Relaxed structures: CoRuAl2

One point defect at a time was put into CoRuAl2: Al-on-Co antisite; Ru vacancy. The perfect cell has 32 atoms. Its lattice was held, and the atoms relaxed.

A neutral Al-on-Co antisite in CoRuAl2 (Fm-3m), 32-atom cell, relaxed in PBE (our DFT code):
{"group": "Fm-3m", "cell": {"a": 11.738}, "sites": [["Al", "4b", 0, 0, 0.5], ["Al", "32f", 0.1241, 0.1241, 0.1241], ["Al", "32f", 0.1305, 0.1305, 0.3695], ["Co", "4a", 0, 0, 0], ["Co", "24d", 0, 0.25, 0.25], ["Ru", "8c", 0.25, 0.25, 0.25], ["Ru", "24e", 0, 0, 0.2553]]}

A neutral Al-on-Co antisite in CoRuAl2 (Fm-3m), 32-atom cell, relaxed in PBEsol (VASP):
{"group": "Fm-3m", "cell": {"a": 11.63}, "sites": [["Al", "4a", 0, 0, 0], ["Al", "32f", 0.1241, 0.1241, 0.3759], ["Al", "32f", 0.1304, 0.1304, 0.1304], ["Co", "4b", 0, 0, 0.5], ["Co", "24d", 0, 0.25, 0.25], ["Ru", "8c", 0.25, 0.25, 0.25], ["Ru", "24e", 0, 0, 0.2449]]}

A neutral Ru vacancy in CoRuAl2 (Fm-3m), 32-atom cell, relaxed in PBE (our DFT code):
{"group": "Fm-3m", "cell": {"a": 11.738}, "sites": [["Al", "32f", 0.1228, 0.1228, 0.3772], ["Al", "32f", 0.1255, 0.1255, 0.1255], ["Co", "8c", 0.25, 0.25, 0.25], ["Co", "24e", 0, 0, 0.2487], ["Ru", "4a", 0, 0, 0], ["Ru", "24d", 0, 0.25, 0.25]]}

A neutral Ru vacancy in CoRuAl2 (Fm-3m), 32-atom cell, relaxed in PBEsol (VASP):
{"group": "Fm-3m", "cell": {"a": 11.63}, "sites": [["Al", "32f", 0.1226, 0.1226, 0.3774], ["Al", "32f", 0.1255, 0.1255, 0.1255], ["Co", "8c", 0.25, 0.25, 0.25], ["Co", "24e", 0, 0, 0.2485], ["Ru", "4a", 0, 0, 0], ["Ru", "24d", 0, 0.25, 0.25]]}
